Relaxed structures: LaNiCu2

In LaNiCu2, every Ni atom was replaced by Co, Pd or Pt. Each began in the structure of LaNiCu2, and the atoms and the lattice relaxed within its symmetry.

LaNiCu2 (R3m), relaxed in BLYP (VASP):
{"group": "R3m", "cell": {"a": 4.272, "c": 14.738}, "sites": [["Cu", "3a", 0, 0, 0.2004], ["Cu", "3a", 0, 0, 0.4921], ["La", "3a", 0, 0, 0.0008], ["Ni", "3a", 0, 0, 0.7992]]}

LaNiCu2 (R3m), relaxed in HSEsol (our DFT code):
{"group": "R3m", "cell": {"a": 4.151, "c": 14.139}, "sites": [["Cu", "3a", 0, 0, 0.5066], ["Cu", "3a", 0, 0, 0.8016], ["La", "3a", 0, 0, 0.9998], ["Ni", "3a", 0, 0, 0.1994]]}

LaNiCu2 (R3m), relaxed in HSE06 (our DFT code):
{"group": "R3m", "cell": {"a": 4.208, "c": 14.309}, "sites": [["Cu", "3a", 0, 0, 0.507], ["Cu", "3a", 0, 0, 0.8012], ["La", "3a", 0, 0, 0.9996], ["Ni", "3a", 0, 0, 0.1997]]}

LaNiCu2 (R3m), relaxed in WC (SIESTA):
{"group": "R3m", "cell": {"a": 4.103, "c": 14.125}, "sites": [["Cu", "3a", 0, 0, 0.1991], ["Cu", "3a", 0, 0, 0.4952], ["La", "3a", 0, 0, 0.9994], ["Ni", "3a", 0, 0, 0.7988]]}

LaCoCu2 (R3m), relaxed in PBEsol (our DFT code):
{"group": "R3m", "cell": {"a": 4.148, "c": 14.041}, "sites": [["Co", "3a", 0, 0, 0.1868], ["Cu", "3a", 0, 0, 0.5081], ["Cu", "3a", 0, 0, 0.8079], ["La", "3a", 0, 0, 0.0047]]}

LaCoCu2 (R3m), relaxed in BLYP (VASP):
{"group": "R3m", "cell": {"a": 4.314, "c": 14.489}, "sites": [["Co", "3a", 0, 0, 0.1846], ["Cu", "3a", 0, 0, 0.5105], ["Cu", "3a", 0, 0, 0.8074], ["La", "3a", 0, 0, 0.0051]]}

LaCoCu2 (R3m), relaxed in r2SCAN+rVV10 (our DFT code):
{"group": "R3m", "cell": {"a": 4.167, "c": 14.111}, "sites": [["Co", "3a", 0, 0, 0.1846], ["Cu", "3a", 0, 0, 0.5092], ["Cu", "3a", 0, 0, 0.8088], ["La", "3a", 0, 0, 0.0049]]}

LaCoCu2 (R3m), relaxed in HSE06 (our DFT code):
{"group": "R3m", "cell": {"a": 4.212, "c": 14.117}, "sites": [["Co", "3a", 0, 0, 0.1898], ["Cu", "3a", 0, 0, 0.5123], ["Cu", "3a", 0, 0, 0.8038], ["La", "3a", 0, 0, 0.0016]]}

LaCoCu2 (R3m), relaxed in WC (SIESTA):
{"group": "R3m", "cell": {"a": 4.124, "c": 13.963}, "sites": [["Co", "3a", 0, 0, 0.8078], ["Cu", "3a", 0, 0, 0.1955], ["Cu", "3a", 0, 0, 0.4927], ["La", "3a", 0, 0, 0.9966]]}

LaPdCu2 (R3m), relaxed in PBEsol (our DFT code):
{"group": "R3m", "cell": {"a": 4.233, "c": 14.478}, "sites": [["Cu", "3a", 0, 0, 0.4939], ["Cu", "3a", 0, 0, 0.8012], ["La", "3a", 0, 0, 0.003], ["Pd", "3a", 0, 0, 0.2094]]}

LaPdCu2 (R3m), relaxed in BLYP (VASP):
{"group": "R3m", "cell": {"a": 4.393, "c": 15.031}, "sites": [["Cu", "3a", 0, 0, 0.2018], ["Cu", "3a", 0, 0, 0.5058], ["La", "3a", 0, 0, 0.9975], ["Pd", "3a", 0, 0, 0.7875]]}

LaPdCu2 (R3m), relaxed in r2SCAN+rVV10 (our DFT code):
{"group": "R3m", "cell": {"a": 4.242, "c": 14.652}, "sites": [["Cu", "3a", 0, 0, 0.4937], ["Cu", "3a", 0, 0, 0.8013], ["La", "3a", 0, 0, 0.0031], ["Pd", "3a", 0, 0, 0.2094]]}

LaPdCu2 (R3m), relaxed in HSE06 (our DFT code):
{"group": "R3m", "cell": {"a": 4.332, "c": 14.608}, "sites": [["Cu", "3a", 0, 0, 0.1999], ["Cu", "3a", 0, 0, 0.5034], ["La", "3a", 0, 0, 0.9985], ["Pd", "3a", 0, 0, 0.7906]]}

LaPdCu2 (R3m), relaxed in WC (SIESTA):
{"group": "R3m", "cell": {"a": 4.233, "c": 14.432}, "sites": [["Cu", "3a", 0, 0, 0.2002], ["Cu", "3a", 0, 0, 0.5054], ["La", "3a", 0, 0, 0.9967], ["Pd", "3a", 0, 0, 0.7901]]}

LaPtCu2 (R3m), relaxed in BLYP (VASP):
{"group": "R3m", "cell": {"a": 4.393, "c": 15.102}, "sites": [["Cu", "3a", 0, 0, 0.4964], ["Cu", "3a", 0, 0, 0.7988], ["La", "3a", 0, 0, 0], ["Pt", "3a", 0, 0, 0.2123]]}

LaPtCu2 (R3m), relaxed in r2SCAN+rVV10 (our DFT code):
{"group": "R3m", "cell": {"a": 4.245, "c": 14.737}, "sites": [["Cu", "3a", 0, 0, 0.4962], ["Cu", "3a", 0, 0, 0.8019], ["La", "3a", 0, 0, 0.0007], ["Pt", "3a", 0, 0, 0.2086]]}

LaPtCu2 (R3m), relaxed in HSEsol (our DFT code):
{"group": "R3m", "cell": {"a": 4.274, "c": 14.505}, "sites": [["Cu", "3a", 0, 0, 0.4987], ["Cu", "3a", 0, 0, 0.8013], ["La", "3a", 0, 0, 0.9993], ["Pt", "3a", 0, 0, 0.2082]]}

LaPtCu2 (R3m), relaxed in HSE06 (our DFT code):
{"group": "R3m", "cell": {"a": 4.327, "c": 14.645}, "sites": [["Cu", "3a", 0, 0, 0.4994], ["Cu", "3a", 0, 0, 0.8008], ["La", "3a", 0, 0, 0.9989], ["Pt", "3a", 0, 0, 0.2083]]}

LaPtCu2 (R3m), relaxed in WC (SIESTA):
{"group": "R3m", "cell": {"a": 4.243, "c": 14.469}, "sites": [["Cu", "3a", 0, 0, 0.1999], ["Cu", "3a", 0, 0, 0.5029], ["La", "3a", 0, 0, 0.9987], ["Pt", "3a", 0, 0, 0.791]]}

LaPtCu2 (R3m), held on the lattice of LaNiCu2, relaxed in r2SCAN (our DFT code):
{"group": "R3m", "cell": {"a": 4.151, "c": 14.426}, "sites": [["Cu", "3a", 0, 0, 0.2], ["Cu", "3a", 0, 0, 0.5071], ["La", "3a", 0, 0, 0.9976], ["Pt", "3a", 0, 0, 0.7878]]}

LaPtCu2 (R3m), held on the lattice of LaNiCu2, relaxed in PBEsol (our DFT code):
{"group": "R3m", "cell": {"a": 4.122, "c": 14.196}, "sites": [["Cu", "3a", 0, 0, 0.2009], ["Cu", "3a", 0, 0, 0.5074], ["La", "3a", 0, 0, 0.9972], ["Pt", "3a", 0, 0, 0.787]]}

LaPtCu2 (R3m), held on the lattice of LaNiCu2, relaxed in BLYP (VASP):
{"group": "R3m", "cell": {"a": 4.272, "c": 14.743}, "sites": [["Cu", "3a", 0, 0, 0.4923], ["Cu", "3a", 0, 0, 0.7975], ["La", "3a", 0, 0, 0.0023], ["Pt", "3a", 0, 0, 0.2154]]}

LaPtCu2 (R3m), held on the lattice of LaNiCu2, relaxed in r2SCAN+rVV10 (our DFT code):
{"group": "R3m", "cell": {"a": 4.131, "c": 14.342}, "sites": [["Cu", "3a", 0, 0, 0.4925], ["Cu", "3a", 0, 0, 0.7996], ["La", "3a", 0, 0, 0.0026], ["Pt", "3a", 0, 0, 0.2128]]}

LaPtCu2 (R3m), held on the lattice of LaNiCu2, relaxed in HSE06 (our DFT code):
{"group": "R3m", "cell": {"a": 4.208, "c": 14.313}, "sites": [["Cu", "3a", 0, 0, 0.2009], ["Cu", "3a", 0, 0, 0.5048], ["La", "3a", 0, 0, 0.999], ["Pt", "3a", 0, 0, 0.7877]]}

LaPtCu2 (R3m), held on the lattice of LaNiCu2, relaxed in WC (SIESTA):
{"group": "R3m", "cell": {"a": 4.103, "c": 14.126}, "sites": [["Cu", "3a", 0, 0, 0.493], ["Cu", "3a", 0, 0, 0.7975], ["La", "3a", 0, 0, 0.0033], ["Pt", "3a", 0, 0, 0.2138]]}
